Relaxed structures: Ru7Rh3

In Ru7Rh3, every Rh atom was replaced by Ag or Ir. Each began in the structure of Ru7Rh3, and the atoms and the lattice relaxed within its symmetry.

Ru7Rh3 (P-6m2), relaxed in LDA (VASP):
{"group": "P-6m2", "cell": {"a": 2.677, "c": 21.163}, "sites": [["Rh", "1a", 0, 0, 0], ["Rh", "2h", "1/3", "2/3", 0.1023], ["Ru", "1d", "1/3", "2/3", 0.5], ["Ru", "2g", 0, 0, 0.2025], ["Ru", "2g", 0, 0, 0.4004], ["Ru", "2h", "1/3", "2/3", 0.3008]]}

Ru7Rh3 (P-6m2), relaxed in r2SCAN (VASP):
{"group": "P-6m2", "cell": {"a": 2.71, "c": 21.425}, "sites": [["Rh", "1a", 0, 0, 0], ["Rh", "2h", "1/3", "2/3", 0.1026], ["Ru", "1d", "1/3", "2/3", 0.5], ["Ru", "2g", 0, 0, 0.2028], ["Ru", "2g", 0, 0, 0.4005], ["Ru", "2h", "1/3", "2/3", 0.3009]]}

Ru7Ag3 (P-6m2), relaxed in LDA (VASP):
{"group": "P-6m2", "cell": {"a": 2.701, "c": 22.022}, "sites": [["Ag", "1a", 0, 0, 0], ["Ag", "2h", "1/3", "2/3", 0.1098], ["Ru", "1d", "1/3", "2/3", 0.5], ["Ru", "2g", 0, 0, 0.2173], ["Ru", "2g", 0, 0, 0.4043], ["Ru", "2h", "1/3", "2/3", 0.3092]]}

Ru7Ag3 (P-6m2), relaxed in r2SCAN (VASP):
{"group": "P-6m2", "cell": {"a": 2.739, "c": 22.43}, "sites": [["Ag", "1a", 0, 0, 0], ["Ag", "2h", "1/3", "2/3", 0.1113], ["Ru", "1d", "1/3", "2/3", 0.5], ["Ru", "2g", 0, 0, 0.2196], ["Ru", "2g", 0, 0, 0.405], ["Ru", "2h", "1/3", "2/3", 0.3107]]}

Ru7Ir3 (P-6m2), relaxed in LDA (VASP):
{"group": "P-6m2", "cell": {"a": 2.69, "c": 21.325}, "sites": [["Ir", "1a", 0, 0, 0], ["Ir", "2h", "1/3", "2/3", 0.1046], ["Ru", "1d", "1/3", "2/3", 0.5], ["Ru", "2g", 0, 0, 0.2054], ["Ru", "2g", 0, 0, 0.4015], ["Ru", "2h", "1/3", "2/3", 0.3029]]}

Ru7Ag3 (P-6m2), held on the lattice of Ru7Rh3, relaxed in PBEsol (ABINIT):
{"group": "P-6m2", "cell": {"a": 2.694, "c": 21.33}, "sites": [["Ag", "1a", 0, 0, 0], ["Ag", "2h", "1/3", "2/3", 0.107], ["Ru", "1d", "1/3", "2/3", 0.5], ["Ru", "2g", 0, 0, 0.2131], ["Ru", "2g", 0, 0, 0.403], ["Ru", "2h", "1/3", "2/3", 0.3068]]}

Ru7Ag3 (P-6m2), held on the lattice of Ru7Rh3, relaxed in LDA (VASP):
{"group": "P-6m2", "cell": {"a": 2.677, "c": 21.164}, "sites": [["Ag", "1a", 0, 0, 0], ["Ag", "2h", "1/3", "2/3", 0.1067], ["Ru", "1d", "1/3", "2/3", 0.5], ["Ru", "2g", 0, 0, 0.2128], ["Ru", "2g", 0, 0, 0.4029], ["Ru", "2h", "1/3", "2/3", 0.3065]]}

Ru7Ag3 (P-6m2), held on the lattice of Ru7Rh3, relaxed in r2SCAN (VASP):
{"group": "P-6m2", "cell": {"a": 2.71, "c": 21.427}, "sites": [["Ag", "1a", 0, 0, 0], ["Ag", "2h", "1/3", "2/3", 0.1072], ["Ru", "1d", "1/3", "2/3", 0.5], ["Ru", "2g", 0, 0, 0.2137], ["Ru", "2g", 0, 0, 0.4032], ["Ru", "2h", "1/3", "2/3", 0.3071]]}
